Trigonal NaAg4P2 from first principles

NaAg4P2 was modelled from NaAg4Sb2 (R-3m; itself made from NaCu4Sb2 by substitution) by replacing Sb by P.

We optimised the atoms and lattice with plane-wave PBEsol in VASP, keeping the symmetry. For comparison we relaxed it with the machine-learned potential SevenNet-0.

Computing times, on virtual CPUs of a shared server
Method | k-points | One run
PBEsol (VASP) | 9×9×9 | 2.8 min on 1 CPU
r2SCAN+rVV10 (VASP) | 9×9×9 | 8.3 min on 2 CPUs
SevenNet-0 | n/a | under 1 s on 1 CPU
One run is the wall time to compute the 7-atom cell from scratch, at fixed geometry with those k-points, plus any analysis of its bands, orbitals and charges, which differs between methods.

A machine-learned potential finds that this structure, once disturbed, distorts and gains at least 10 meV per atom. The density of states is a broadened average over interpolated bands, and can be 20% or more from the value at the Fermi level itself. The formation energy's elemental references include orthorhombic P.

Trigonal, R-3m (No. 166, hexagonal axes), with a = 4.312 Å, c = 24.139 Å
Na 3a (0, 0, 0)
Ag 6c (0, 0, 0.1426), 6c (0, 0, 0.4212)
P 6c (0, 0, 0.2515)

Method | Formation energy (eV/atom) | Volume per atom (Å³) | Bulk modulus (GPa) | Density of states at E_F (states/eV per atom)
PBEsol | −0.010 | 18.51 | n/a | 0.28
SevenNet-0 | −0.020 | 19.36 | 51 | n/a

It has no band gap in PBEsol, and the states at the Fermi level are mainly Ag d and P p.

At 0 K, SevenNet-0 finds it unstable, with imaginary vibration in a supercell of 28 atoms (down to 40i cm⁻¹).